Relaxed structures: NiZrGeAs

In NiZrGeAs, one Ni atom in 8 was replaced by Al, Co or Pt. All runs used one cell of 32 atoms, in which the atoms and the lattice relaxed.

NiZrGeAs (P4/nmm), relaxed in PBEsol:
{"group": "P4/nmm", "origin": 2, "cell": {"a": 3.712, "c": 9.117}, "sites": [["As", "2c", 0.25, 0.25, 0.8391], ["Ge", "2b", 0.25, 0.75, 0.5], ["Ni", "2a", 0.25, 0.75, 0], ["Zr", "2c", 0.25, 0.25, 0.2601]]}

NiZrGeAs (P4/nmm), relaxed in r2SCAN+rVV10:
{"group": "P4/nmm", "origin": 2, "cell": {"a": 3.719, "c": 9.221}, "sites": [["As", "2c", 0.25, 0.25, 0.8414], ["Ge", "2b", 0.25, 0.75, 0.5], ["Ni", "2a", 0.25, 0.75, 0], ["Zr", "2c", 0.25, 0.25, 0.2614]]}

Al substituting for Ni in NiZrGeAs (P4/nmm), 1 in 8, relaxed in r2SCAN:
{"group": "I-4m2", "cell": {"a": 7.427, "c": 18.822}, "sites": [["Al", "2a", 0, 0, 0], ["As", "8i", 0, 0.2514, 0.5764], ["As", "8i", 0, 0.2581, 0.0863], ["Ge", "2c", 0, 0.5, 0.25], ["Ge", "2d", 0, 0.5, 0.75], ["Ge", "4e", 0, 0, 0.2506], ["Ge", "8h", 0.25, 0.25, 0.75], ["Ni", "2b", 0, 0, 0.5], ["Ni", "4f", 0, 0.5, 0.001], ["Ni", "8g", 0.2376, 0.2376, 0], ["Zr", "8i", 0, 0.2456, 0.3676], ["Zr", "8i", 0, 0.2512, 0.867]]}

Al substituting for Ni in NiZrGeAs (P4/nmm), 1 in 8, relaxed in PBEsol:
{"group": "I-4m2", "cell": {"a": 7.395, "c": 18.524}, "sites": [["Al", "2a", 0, 0, 0], ["As", "8i", 0, 0.2518, 0.5777], ["As", "8i", 0, 0.2581, 0.0878], ["Ge", "2c", 0, 0.5, 0.25], ["Ge", "2d", 0, 0.5, 0.75], ["Ge", "4e", 0, 0, 0.2506], ["Ge", "8h", 0.25, 0.25, 0.25], ["Ni", "2b", 0, 0, 0.5], ["Ni", "4f", 0, 0.5, 0.0015], ["Ni", "8g", 0.239, 0.239, 0], ["Zr", "8i", 0, 0.2449, 0.3686], ["Zr", "8i", 0, 0.2514, 0.8678]]}

Al substituting for Ni in NiZrGeAs (P4/nmm), 1 in 8, relaxed in r2SCAN+rVV10:
{"group": "I-4m2", "cell": {"a": 7.407, "c": 18.747}, "sites": [["Al", "2a", 0, 0, 0], ["As", "8i", 0, 0.2514, 0.5767], ["As", "8i", 0, 0.2581, 0.0865], ["Ge", "2c", 0, 0.5, 0.25], ["Ge", "2d", 0, 0.5, 0.75], ["Ge", "4e", 0, 0, 0.2506], ["Ge", "8h", 0.25, 0.25, 0.75], ["Ni", "2b", 0, 0, 0.5], ["Ni", "4f", 0, 0.5, 0.0011], ["Ni", "8g", 0.238, 0.238, 0], ["Zr", "8i", 0, 0.2455, 0.3678], ["Zr", "8i", 0, 0.2513, 0.8671]]}

Co substituting for Ni in NiZrGeAs (P4/nmm), 1 in 8, spin-polarized, relaxed in r2SCAN:
{"group": "I-4m2", "cell": {"a": 7.45, "c": 18.564}, "sites": [["As", "8i", 0, 0.2502, 0.5798], ["As", "8i", 0, 0.2507, 0.0792], ["Co", "2a", 0, 0, 0], ["Ge", "2c", 0, 0.5, 0.25], ["Ge", "2d", 0, 0.5, 0.75], ["Ge", "4e", 0, 0, 0.2499], ["Ge", "8h", 0.2499, 0.2501, 0.25], ["Ni", "2b", 0, 0, 0.5], ["Ni", "4f", 0, 0.5, 0.5001], ["Ni", "8g", 0.2496, 0.2496, 0.5], ["Zr", "8i", 0, 0.2492, 0.3687], ["Zr", "8i", 0, 0.2498, 0.869]]}

Co substituting for Ni in NiZrGeAs (P4/nmm), 1 in 8, spin-polarized, relaxed in PBEsol:
{"group": "I-4m2", "cell": {"a": 7.416, "c": 18.265}, "sites": [["As", "8i", 0, 0.2496, 0.08], ["As", "8i", 0, 0.2499, 0.581], ["Co", "2a", 0, 0, 0], ["Ge", "2c", 0, 0.5, 0.25], ["Ge", "2d", 0, 0.5, 0.75], ["Ge", "4e", 0, 0, 0.2496], ["Ge", "8h", 0.25, 0.25, 0.25], ["Ni", "2b", 0, 0, 0.5], ["Ni", "4f", 0, 0.5, 0.0005], ["Ni", "8g", 0.2495, 0.2495, 0], ["Zr", "8i", 0, 0.2491, 0.3695], ["Zr", "8i", 0, 0.2506, 0.8701]]}

Co substituting for Ni in NiZrGeAs (P4/nmm), 1 in 8, spin-polarized, relaxed in r2SCAN+rVV10:
{"group": "I-4m2", "cell": {"a": 7.428, "c": 18.495}, "sites": [["As", "8i", 0, 0.2501, 0.5801], ["As", "8i", 0, 0.2506, 0.0794], ["Co", "2a", 0, 0, 0], ["Ge", "2c", 0, 0.5, 0.25], ["Ge", "2d", 0, 0.5, 0.75], ["Ge", "4e", 0, 0, 0.2499], ["Ge", "8h", 0.2499, 0.2501, 0.25], ["Ni", "2b", 0, 0, 0.5], ["Ni", "4f", 0, 0.5, 0.5001], ["Ni", "8g", 0.2496, 0.2496, 0.5], ["Zr", "8i", 0, 0.2493, 0.3688], ["Zr", "8i", 0, 0.2499, 0.8691]]}

Pt substituting for Ni in NiZrGeAs (P4/nmm), 1 in 8, spin-polarized, relaxed in r2SCAN:
{"group": "I-4m2", "cell": {"a": 7.458, "c": 18.745}, "sites": [["As", "8i", 0, 0.2525, 0.5799], ["As", "8i", 0, 0.2599, 0.0847], ["Ge", "2c", 0, 0.5, 0.25], ["Ge", "2d", 0, 0.5, 0.75], ["Ge", "4e", 0, 0, 0.2495], ["Ge", "8h", 0.2492, 0.2508, 0.75], ["Ni", "2b", 0, 0, 0.5], ["Ni", "4f", 0, 0.5, 0.0014], ["Ni", "8g", 0.2468, 0.2468, 0.5], ["Pt", "2a", 0, 0, 0], ["Zr", "8i", 0, 0.2464, 0.3675], ["Zr", "8i", 0, 0.2496, 0.8682]]}

Pt substituting for Ni in NiZrGeAs (P4/nmm), 1 in 8, spin-polarized, relaxed in PBEsol:
{"group": "I-4m2", "cell": {"a": 7.442, "c": 18.365}, "sites": [["As", "8i", 0, 0.2516, 0.5801], ["As", "8i", 0, 0.2607, 0.0857], ["Ge", "2c", 0, 0.5, 0.25], ["Ge", "2d", 0, 0.5, 0.75], ["Ge", "4e", 0, 0, 0.2491], ["Ge", "8h", 0.2491, 0.2509, 0.75], ["Ni", "2b", 0, 0, 0.5], ["Ni", "4f", 0, 0.5, 0.0015], ["Ni", "8g", 0.2491, 0.2491, 0.5], ["Pt", "2a", 0, 0, 0], ["Zr", "8i", 0, 0.2454, 0.3684], ["Zr", "8i", 0, 0.2504, 0.8697]]}

Pt substituting for Ni in NiZrGeAs (P4/nmm), 1 in 8, spin-polarized, relaxed in r2SCAN+rVV10:
{"group": "I-4m2", "cell": {"a": 7.437, "c": 18.666}, "sites": [["As", "8i", 0, 0.2524, 0.5801], ["As", "8i", 0, 0.2599, 0.0849], ["Ge", "2c", 0, 0.5, 0.25], ["Ge", "2d", 0, 0.5, 0.75], ["Ge", "4e", 0, 0, 0.2495], ["Ge", "8h", 0.2492, 0.2508, 0.75], ["Ni", "2b", 0, 0, 0.5], ["Ni", "4f", 0, 0.5, 0.0014], ["Ni", "8g", 0.2469, 0.2469, 0.5], ["Pt", "2a", 0, 0, 0], ["Zr", "8i", 0, 0.2463, 0.3676], ["Zr", "8i", 0, 0.2496, 0.8683]]}
